Relaxed structures: LaNi5

The amount of Y in LaNi5 was varied, by putting it in place of one La atom in cells of 36 and 24 atoms. In each cell the atoms and the lattice relaxed.

Y substituting for La in LaNi5 (P6/mmm), 16.7% Y, spin-polarized, relaxed in PBE (VASP):
{"group": "P6/mmm", "cell": {"a": 8.626, "c": 7.96}, "sites": [["La", "1b", 0, 0, 0.5], ["La", "2c", "1/3", "2/3", 0], ["La", "2d", "1/3", "2/3", 0.5], ["Ni", "6i", 0, 0.5, 0.2484], ["Ni", "6j", 0, 0.3289, 0], ["Ni", "6k", 0, 0.3345, 0.5], ["Ni", "12o", 0.165, 0.33, 0.2493], ["Y", "1a", 0, 0, 0]]}

Y substituting for La in LaNi5 (P6/mmm), 25% Y, spin-polarized, relaxed in PBE (VASP):
{"group": "Fmmm", "cell": {"a": 7.958, "b": 9.938, "c": 17.217}, "sites": [["La", "4b", 0, 0, 0.5], ["La", "8c", 0, 0.25, 0.25], ["Ni", "8d", 0.25, 0, 0.25], ["Ni", "8e", 0.25, 0.25, 0], ["Ni", "8i", 0, 0, 0.1645], ["Ni", "8i", 0, 0, 0.3334], ["Ni", "16m", 0, 0.2469, 0.0823], ["Ni", "32p", 0.2496, 0.1242, 0.1236], ["Y", "4a", 0, 0, 0]]}
